Relaxed structures: MgHg2ZnS4

In MgHg2ZnS4, one Zn atom in 4 was replaced by Ga, In or Au. All runs used one cell of 32 atoms, in which the atoms and the lattice relaxed.

Ga substituting for Zn in MgHg2ZnS4 (R3m), 1 in 4, relaxed in r2SCAN:
{"group": "R3m", "cell": {"a": 8.13, "c": 39.866}, "sites": [["Ga", "3a", 0, 0, 0.0006], ["Hg", "3a", 0, 0, 0.2495], ["Hg", "3a", 0, 0, 0.7474], ["Hg", "9b", 0.0011, 0.5006, 0.7488], ["Hg", "9b", 0.0044, 0.5022, 0.25], ["Mg", "3a", 0, 0, 0.5006], ["Mg", "9b", 0.0004, 0.5002, 0.5007], ["S", "3a", 0, 0, 0.1858], ["S", "3a", 0, 0, 0.4392], ["S", "3a", 0, 0, 0.6833], ["S", "3a", 0, 0, 0.9426], ["S", "9b", 0.0004, 0.5002, 0.6836], ["S", "9b", 0.0016, 0.5008, 0.9419], ["S", "9b", 0.0016, 0.5008, 0.4393], ["S", "9b", 0.1667, 0.3335, 0.5194], ["Zn", "9b", 0.1684, 0.3368, 0.3333]]}

Ga substituting for Zn in MgHg2ZnS4 (R3m), 1 in 4, relaxed in PBEsol:
{"group": "R3m", "cell": {"a": 8.094, "c": 39.446}, "sites": [["Ga", "3a", 0, 0, 0.0008], ["Hg", "3a", 0, 0, 0.25], ["Hg", "3a", 0, 0, 0.7476], ["Hg", "9b", 0.0008, 0.5004, 0.7487], ["Hg", "9b", 0.0041, 0.502, 0.2504], ["Mg", "3a", 0, 0, 0.5007], ["Mg", "9b", 0.0003, 0.5001, 0.5007], ["S", "3a", 0, 0, 0.1861], ["S", "3a", 0, 0, 0.4386], ["S", "3a", 0, 0, 0.6832], ["S", "3a", 0, 0, 0.942], ["S", "9b", 0.0012, 0.5006, 0.4387], ["S", "9b", 0.0014, 0.5007, 0.9416], ["S", "9b", 0.1667, 0.3335, 0.5197], ["S", "9b", 0.1676, 0.3352, 0.0169], ["Zn", "9b", 0.1683, 0.3366, 0.3335]]}

In substituting for Zn in MgHg2ZnS4 (R3m), 1 in 4, relaxed in r2SCAN:
{"group": "R3m", "cell": {"a": 8.182, "c": 39.919}, "sites": [["Hg", "3a", 0, 0, 0.2534], ["Hg", "3a", 0, 0, 0.7504], ["Hg", "9b", 0.1667, 0.3334, 0.5829], ["Hg", "9b", 0.1708, 0.3416, 0.0839], ["In", "3a", 0, 0, 0.9988], ["Mg", "3a", 0, 0, 0.499], ["Mg", "9b", 0.1668, 0.3337, 0.8327], ["S", "3a", 0, 0, 0.0615], ["S", "3a", 0, 0, 0.3174], ["S", "3a", 0, 0, 0.56], ["S", "3a", 0, 0, 0.8144], ["S", "9b", 0.0176, 0.5088, 0.3151], ["S", "9b", 0.1668, 0.3335, 0.1478], ["S", "9b", 0.1673, 0.3346, 0.3917], ["S", "9b", 0.1684, 0.3368, 0.8942], ["Zn", "9b", 0.0019, 0.501, 0.0002]]}

In substituting for Zn in MgHg2ZnS4 (R3m), 1 in 4, relaxed in PBEsol:
{"group": "R3m", "cell": {"a": 8.141, "c": 39.518}, "sites": [["Hg", "3a", 0, 0, 0.2501], ["Hg", "3a", 0, 0, 0.747], ["Hg", "9b", 0.0076, 0.5038, 0.2498], ["Hg", "9b", 0.1668, 0.3337, 0.0836], ["In", "3a", 0, 0, 0.0014], ["Mg", "3a", 0, 0, 0.5011], ["Mg", "9b", 0, 0.5, 0.5007], ["S", "3a", 0, 0, 0.186], ["S", "3a", 0, 0, 0.4395], ["S", "3a", 0, 0, 0.6827], ["S", "3a", 0, 0, 0.9381], ["S", "9b", 0.0001, 0.5, 0.1858], ["S", "9b", 0.001, 0.5005, 0.9414], ["S", "9b", 0.0028, 0.5014, 0.4386], ["S", "9b", 0.1763, 0.3526, 0.0182], ["Zn", "9b", 0.1679, 0.3358, 0.3332]]}

Au substituting for Zn in MgHg2ZnS4 (R3m), 1 in 4, spin-polarized, relaxed in r2SCAN:
{"group": "R3m", "cell": {"a": 8.115, "c": 39.747}, "sites": [["Au", "3a", 0, 0, 0.9959], ["Hg", "3a", 0, 0, 0.2532], ["Hg", "3a", 0, 0, 0.7492], ["Hg", "9b", 0.0021, 0.5011, 0.2527], ["Hg", "9b", 0.0021, 0.5011, 0.75], ["Mg", "3a", 0, 0, 0.4986], ["Mg", "9b", 0.0009, 0.5005, 0.4995], ["S", "3a", 0, 0, 0.0584], ["S", "3a", 0, 0, 0.3171], ["S", "3a", 0, 0, 0.5598], ["S", "3a", 0, 0, 0.8136], ["S", "9b", 0.0003, 0.5001, 0.5611], ["S", "9b", 0.0009, 0.5004, 0.814], ["S", "9b", 0.0015, 0.5008, 0.0584], ["S", "9b", 0.0147, 0.5073, 0.3162], ["Zn", "9b", 0.1674, 0.3348, 0.333]]}

Au substituting for Zn in MgHg2ZnS4 (R3m), 1 in 4, spin-polarized, relaxed in PBEsol:
{"group": "R3m", "cell": {"a": 8.067, "c": 39.407}, "sites": [["Au", "3a", 0, 0, 0.9962], ["Hg", "3a", 0, 0, 0.2532], ["Hg", "3a", 0, 0, 0.7488], ["Hg", "9b", 0.002, 0.501, 0.2526], ["Hg", "9b", 0.0023, 0.5011, 0.7497], ["Mg", "3a", 0, 0, 0.4986], ["Mg", "9b", 0.0011, 0.5005, 0.4996], ["S", "3a", 0, 0, 0.0585], ["S", "3a", 0, 0, 0.3171], ["S", "3a", 0, 0, 0.5603], ["S", "3a", 0, 0, 0.8132], ["S", "9b", 0.0002, 0.5001, 0.5616], ["S", "9b", 0.0009, 0.5004, 0.8138], ["S", "9b", 0.0017, 0.5008, 0.0584], ["S", "9b", 0.0123, 0.5062, 0.3162], ["Zn", "9b", 0.1676, 0.3353, 0.3327]]}

Au substituting for Zn in MgHg2ZnS4 (R3m), 1 in 4, spin-polarized, relaxed in r2SCAN+rVV10:
{"group": "R3m", "cell": {"a": 8.074, "c": 39.583}, "sites": [["Au", "3a", 0, 0, 0.5047], ["Hg", "3a", 0, 0, 0.2467], ["Hg", "3a", 0, 0, 0.7509], ["Hg", "9b", 0.1679, 0.3358, 0.5804], ["Hg", "9b", 0.1682, 0.3364, 0.0834], ["Mg", "3a", 0, 0, 0.0015], ["Mg", "9b", 0.1672, 0.3345, 0.3337], ["S", "3a", 0, 0, 0.1829], ["S", "3a", 0, 0, 0.442], ["S", "3a", 0, 0, 0.6865], ["S", "3a", 0, 0, 0.9403], ["S", "9b", 0.1669, 0.3338, 0.2722], ["S", "9b", 0.1672, 0.3344, 0.0194], ["S", "9b", 0.1676, 0.3352, 0.775], ["S", "9b", 0.1742, 0.3484, 0.517], ["Zn", "9b", 0.001, 0.5005, 0.5004]]}
